Relaxed structures: FePtNi6

One point defect at a time was put into FePtNi6: Fe vacancy; Ni vacancy (next to 8 Ni and 4 Pt). The perfect cell has 32 atoms. Its lattice was held, and the atoms relaxed.

A neutral Fe vacancy in FePtNi6 (P4/mmm), 32-atom cell, spin-polarized, relaxed in PBEsol (Quantum ESPRESSO):
{"group": "I4/mmm", "cell": {"a": 7.098, "c": 14.152}, "sites": [["Fe", "2b", 0, 0, 0.5], ["Fe", "4c", 0, 0.5, 0], ["Ni", "8f", 0.25, 0.25, 0.25], ["Ni", "8h", 0.2497, 0.2497, 0.5], ["Ni", "16n", 0, 0.2467, 0.1177], ["Ni", "16n", 0, 0.251, 0.3799], ["Pt", "4d", 0, 0.5, 0.25], ["Pt", "4e", 0, 0, 0.2487]]}
